Relaxed structures: SrNiMnGe2

Biaxial strain was applied to SrNiMnGe2 in the (110) plane. Positive strain is tensile. The atoms and the rest of the lattice relaxed, so that the only stress is the imposed one.

SrNiMnGe2 (I-4m2), spin-polarized, relaxed in GAM (VASP) (doubtful):
{"group": "I-4m2", "cell": {"a": 4.291, "c": 10.641}, "sites": [["Ge", "4e", 0, 0, 0.3728], ["Mn", "2c", 0, 0.5, 0.25], ["Ni", "2d", 0, 0.5, 0.75], ["Sr", "2a", 0, 0, 0]]}

SrNiMnGe2 (I-4m2), -0.5% biaxial strain in the (110) plane, spin-polarized, relaxed in PBEsol (GPAW):
{"group": "F222", "cell": {"a": 5.814, "b": 5.87, "c": 10.448}, "sites": [["Ge", "8g", 0, 0, 0.3669], ["Mn", "4d", 0.25, 0.25, 0.75], ["Ni", "4c", 0.25, 0.25, 0.25], ["Sr", "4a", 0, 0, 0]]}

SrNiMnGe2 (I-4m2), -0.5% biaxial strain in the (110) plane, spin-polarized, relaxed in GAM (VASP) (doubtful):
{"group": "F222", "cell": {"a": 6.038, "b": 6.089, "c": 10.584}, "sites": [["Ge", "8g", 0, 0, 0.3728], ["Mn", "4d", 0.25, 0.25, 0.75], ["Ni", "4c", 0.25, 0.25, 0.25], ["Sr", "4a", 0, 0, 0]]}

SrNiMnGe2 (I-4m2), -1% biaxial strain in the (110) plane, spin-polarized, relaxed in PBEsol (GPAW):
{"group": "F222", "cell": {"a": 5.784, "b": 5.898, "c": 10.396}, "sites": [["Ge", "8g", 0, 0, 0.3671], ["Mn", "4d", 0.25, 0.25, 0.75], ["Ni", "4c", 0.25, 0.25, 0.25], ["Sr", "4a", 0, 0, 0]]}

SrNiMnGe2 (I-4m2), -1% biaxial strain in the (110) plane, spin-polarized, relaxed in GAM (VASP) (doubtful):
{"group": "F222", "cell": {"a": 6.008, "b": 6.109, "c": 10.531}, "sites": [["Ge", "8g", 0, 0, 0.3728], ["Mn", "4d", 0.25, 0.25, 0.75], ["Ni", "4c", 0.25, 0.25, 0.25], ["Sr", "4a", 0, 0, 0]]}

SrNiMnGe2 (I-4m2), -1.5% biaxial strain in the (110) plane, spin-polarized, relaxed in PBEsol (GPAW):
{"group": "F222", "cell": {"a": 5.755, "b": 5.925, "c": 10.343}, "sites": [["Ge", "8g", 0, 0, 0.3673], ["Mn", "4d", 0.25, 0.25, 0.75], ["Ni", "4c", 0.25, 0.25, 0.25], ["Sr", "4a", 0, 0, 0]]}

SrNiMnGe2 (I-4m2), -1.5% biaxial strain in the (110) plane, spin-polarized, relaxed in GAM (VASP) (doubtful):
{"group": "F222", "cell": {"a": 5.978, "b": 6.132, "c": 10.478}, "sites": [["Ge", "8g", 0, 0, 0.3727], ["Mn", "4d", 0.25, 0.25, 0.75], ["Ni", "4c", 0.25, 0.25, 0.25], ["Sr", "4a", 0, 0, 0]]}

SrNiMnGe2 (I-4m2), -1.5% biaxial strain in the (110) plane, other dimensions held, spin-polarized, relaxed in PBEsol (GPAW):
{"group": "F222", "cell": {"a": 5.755, "b": 5.843, "c": 10.343}, "sites": [["Ge", "8g", 0, 0, 0.3682], ["Mn", "4d", 0.25, 0.25, 0.75], ["Ni", "4c", 0.25, 0.25, 0.25], ["Sr", "4a", 0, 0, 0]]}

SrNiMnGe2 (I-4m2), -1.5% biaxial strain in the (110) plane, other dimensions held, spin-polarized, relaxed in GAM (VASP) (doubtful):
{"group": "F222", "cell": {"a": 5.978, "b": 6.069, "c": 10.478}, "sites": [["Ge", "8g", 0, 0, 0.3733], ["Mn", "4d", 0.25, 0.25, 0.75], ["Ni", "4c", 0.25, 0.25, 0.25], ["Sr", "4a", 0, 0, 0]]}
